Relaxed structures: AlN

One point defect at a time was put into AlN: N vacancy; Al vacancy; N interstitial. The perfect cell has 36 atoms. Its lattice was held, and the atoms relaxed.

A neutral N interstitial in AlN (P63mc), 36-atom cell, spin-polarized, relaxed in PBEsol (Quantum ESPRESSO):
37
Lattice="4.6723 -2.6975 -4.9886 0 -5.3951 4.9886 -4.6723 -2.6975 -4.9886" pbc="T T T"
Al 0 -7.015 -7.523
Al -1.571 -4.498 -7.448
Al 1.571 -4.498 -7.448
N 0 -8.511 -6.471
Al -1.524 -6.285 -5
Al 1.524 -6.285 -5
Al -3.109 -3.592 -4.977
Al 0 -3.6 -4.961
Al 3.109 -3.592 -4.977
Al 0 -8.949 -4.704
N -1.559 -4.492 -4.376
N 1.559 -4.492 -4.376
N 0 -7.121 -4.286
Al -2.985 -7.341 -2.64
Al 2.985 -7.341 -2.64
Al -1.553 -4.49 -2.454
Al 1.553 -4.49 -2.454
Al 0 -1.822 -2.467
Al 0 -7.153 -2.434
N 0 -8.981 -1.903
N -1.596 -6.318 -1.915
N 1.596 -6.318 -1.915
N -3.098 -3.553 -1.903
N 3.098 -3.553 -1.903
N 0 -3.609 -1.839
Al -1.588 -6.336 -0.033
Al 1.588 -6.336 -0.033
Al 0 -3.611 0.167
N -1.641 -4.557 0.478
N 1.641 -4.557 0.478
N -3.109 -7.211 0.64
N 0 -7.188 0.59
N 3.109 -7.211 0.64
N 0 -1.747 0.577
N 0 -3.906 2.379
N -1.568 -6.327 3.11
N 1.568 -6.327 3.11
